Relaxed structures: NbWMo2Se8

In NbWMo2Se8, every W atom was replaced by Ti or Re. Each began in the structure of NbWMo2Se8, and the atoms and the lattice relaxed within its symmetry.

NbWMo2Se8 (Imm2), relaxed in optB88-vdW (CP2K):
{"group": "Imm2", "cell": {"a": 3.385, "b": 26.29, "c": 5.861}, "sites": [["Mo", "4d", 0, 0.25, 0.3333], ["Nb", "2b", 0, 0.5, 0.676], ["Se", "4d", 0, 0.0657, 0.3368], ["Se", "4d", 0, 0.1866, 0.6667], ["Se", "4d", 0, 0.3134, 0.6666], ["Se", "4d", 0, 0.4369, 0.3298], ["W", "2a", 0, 0, 0.6578]]}

NbReMo2Se8 (Imm2), relaxed in optB88-vdW (CP2K):
{"group": "Imm2", "cell": {"a": 3.358, "b": 26.513, "c": 5.813}, "sites": [["Mo", "4d", 0, 0.2498, 0.3347], ["Nb", "2b", 0, 0.5, 0.6667], ["Re", "2a", 0, 0, 0.6616], ["Se", "4d", 0, 0.0649, 0.3391], ["Se", "4d", 0, 0.1869, 0.6686], ["Se", "4d", 0, 0.3133, 0.6675], ["Se", "4d", 0, 0.4371, 0.326]]}
